NaBaCrO3 (Cmce)

The starting structure is that of KBaFeO3 (Cmce), with Fe replaced by Cr, and K replaced by Na.

Method
VASP relaxed the atoms and the lattice in PBE+U, with PBE PAW potentials (O, Na_pv, Cr_pv, Ba_sv_GW), a 520 eV cutoff, Gaussian smearing of 0.05 eV, U = 3.7 eV on Cr d and 5×5×2 k-points along the computed cell's own vectors. r2SCAN was run once at that geometry, with no U, from the same starting spins. Its potential for Cr has the 3p shell in the core. The spins are collinear and spin–orbit coupling is left out, so no moment has an orbital part. An atom's moment is the part within a sphere round it, so the atoms' moments needn't add up to the cell's. In a test, such moments on V to Ni lay typically 0.2 to 0.4 μB from measured ordered moments. In a test, a search of spin orders like the one below ended with antiparallel spins for three in four known antiferromagnets, and with parallel ones for seven in eight ferromagnets.

Computing times, on virtual CPUs of a shared server
Method | k-points | Work | Runs | Total CPU time
PBE+U (VASP) | 5×5×2 | 1 cell of 24 atoms, relaxed | 11 | 20 h
r2SCAN (VASP) | 5×5×2 | 1 cell of 24 atoms, fixed geometry | 1 | 98 min
A total includes any relaxation, mostly from another method's geometry, and further runs for band edges, spin states, other properties or references, whose cells and meshes can differ.

A machine-learned potential finds that the relaxed structure, once disturbed, distorts and gains about 35 meV per atom or more. The PBE+U formation energy is against the pure elements, each relaxed by the same method but with no U on Cr. It includes the fitted corrections of Wang et al. (2021) that the Materials Project uses: −0.687 eV for each O and −1.999 eV for each Cr. In a test on known compounds, such values lay typically 0.05 eV per atom from measured enthalpies, and over 0.18 in one case of ten. It doesn't show whether the crystal is stable against other compounds.

Structure
The crystal is orthorhombic (Cmce). Its 24-atom cell in POSCAR format:
NaBaCrO3
1.0
2.9201 -5.6387 0
2.9201 5.6387 0
0 0 13.0925
O Na Cr Ba
12 4 4 4
Direct
0.4901 0.0099 0.25
0.0099 0.4901 0.75
0.5099 0.9901 0.75
0.9901 0.5099 0.25
0.9227 0.0773 0.3905
0.0773 0.9227 0.6095
0.5773 0.4227 0.8905
0.1537 0.8463 0.0511
0.6537 0.3463 0.4489
0.3463 0.6537 0.5511
0.8463 0.1537 0.9489
0.4227 0.5773 0.1095
0.9489 0.0511 0.1081
0.0511 0.9489 0.8919
0.5511 0.4489 0.6081
0.4489 0.5511 0.3919
0.7322 0.2678 0.8415
0.2322 0.7678 0.6585
0.2678 0.7322 0.1585
0.7678 0.2322 0.3415
0.1425 0.8575 0.4137
0.3575 0.6425 0.9137
0.6425 0.3575 0.0863
0.8575 0.1425 0.5863

Spin moments in μB, in the same order of atoms:
PBE+U: 0.09 −0.09 −0.09 0.09 0.04 −0.04 −0.04 0.03 0.03 −0.03 −0.03 0.04 0.00 0.00 0.00 0.00 2.97 2.97 −2.97 −2.97 0.00 0.00 0.00 0.00
r2SCAN: 0.04 −0.04 −0.04 0.04 0.01 −0.01 −0.01 −0.01 −0.01 0.01 0.01 0.01 0.00 0.00 0.00 0.00 2.82 2.82 −2.82 −2.82 0.00 0.00 0.00 0.00

Results
Property | Method and value
Net spin moment of the 24-atom cell | PBE+U gives 0.00 μB, r2SCAN gives 0.00 μB
Formation energy | PBE+U gives −2.216 eV/atom
Volume | PBE+U gives 17.96 Å³ per atom

In PBE+U the state given has antiparallel spins that cancel, and a gap at the computed k-points. Its spins started with sizes of 4 μB on Cr. The crystal was first relaxed from a start with parallel spins, and two other patterns of signs were then tried at that geometry. The lower lay 2 meV per atom of Cr below the first state, so it was relaxed in its turn and is the one given. The first had parallel spins, with a net moment of 12.00 μB for this cell. So small a difference leaves the true order open. The relaxation kept the symmetry of the atoms and their starting spins. Any distortions of under 0.02 Å were then averaged out.